Relaxed structures: CuO

Biaxial strain was applied to CuO in the (001) plane. Positive strain is tensile. The atoms and the rest of the lattice relaxed, so that the only stress is the imposed one.

CuO (Cmce), -2.4% biaxial strain in the (001) plane, relaxed in r2SCAN+rVV10 (VASP):
{"group": "Cmce", "cell": {"a": 3.813, "b": 5.072, "c": 7.993}, "sites": [["Cu", "8f", 0, 0.2313, 0.1256], ["O", "8f", 0, 0.2311, 0.8749]]}

CuO (Cmce), -2.4% biaxial strain in the (001) plane, relaxed in rev-vdW-DF2 (VASP):
{"group": "Cmce", "cell": {"a": 3.819, "b": 5.225, "c": 8.064}, "sites": [["Cu", "8f", 0, 0.2207, 0.1267], ["O", "8f", 0, 0.2139, 0.8746]]}

CuO (Cmce), -1.2% biaxial strain in the (001) plane, relaxed in r2SCAN+rVV10 (VASP):
{"group": "Cmce", "cell": {"a": 3.86, "b": 5.134, "c": 7.91}, "sites": [["Cu", "8f", 0, 0.232, 0.3744], ["O", "8f", 0, 0.2304, 0.6251]]}

CuO (Cmce), -1.2% biaxial strain in the (001) plane, relaxed in rev-vdW-DF2 (VASP):
{"group": "Cmce", "cell": {"a": 3.866, "b": 5.289, "c": 7.972}, "sites": [["Cu", "8f", 0, 0.2258, 0.1265], ["O", "8f", 0, 0.2149, 0.8747]]}

CuO (Cmce), +1.2% biaxial strain in the (001) plane, relaxed in r2SCAN+rVV10 (VASP):
{"group": "Cmce", "cell": {"a": 3.954, "b": 5.259, "c": 7.774}, "sites": [["Cu", "8f", 0, 0.2362, 0.1255], ["O", "8f", 0, 0.2286, 0.8749]]}

CuO (Cmce), +1.2% biaxial strain in the (001) plane, relaxed in rev-vdW-DF2 (VASP):
{"group": "Cmce", "cell": {"a": 3.959, "b": 5.418, "c": 7.828}, "sites": [["Cu", "8f", 0, 0.2324, 0.1261], ["O", "8f", 0, 0.2161, 0.8747]]}

CuO (Cmce), +2.4% biaxial strain in the (001) plane, relaxed in r2SCAN+rVV10 (VASP):
{"group": "Cmce", "cell": {"a": 4.001, "b": 5.321, "c": 7.718}, "sites": [["Cu", "8f", 0, 0.2401, 0.1254], ["O", "8f", 0, 0.229, 0.8749]]}

CuO (Cmce), +2.4% biaxial strain in the (001) plane, relaxed in rev-vdW-DF2 (VASP):
{"group": "Cmce", "cell": {"a": 4.006, "b": 5.482, "c": 7.767}, "sites": [["Cu", "8f", 0, 0.2351, 0.126], ["O", "8f", 0, 0.2166, 0.8747]]}

CuO (Cmce), +2.4% biaxial strain in the (001) plane, other dimensions held, relaxed in r2SCAN+rVV10 (VASP):
{"group": "Cmce", "cell": {"a": 4.001, "b": 5.321, "c": 7.839}, "sites": [["Cu", "8f", 0, 0.2412, 0.1251], ["O", "8f", 0, 0.2359, 0.8749]]}

CuO (Cmce), +2.4% biaxial strain in the (001) plane, other dimensions held, relaxed in rev-vdW-DF2 (VASP):
{"group": "Cmce", "cell": {"a": 4.006, "b": 5.482, "c": 7.894}, "sites": [["Cu", "8f", 0, 0.2339, 0.1259], ["O", "8f", 0, 0.2209, 0.8748]]}
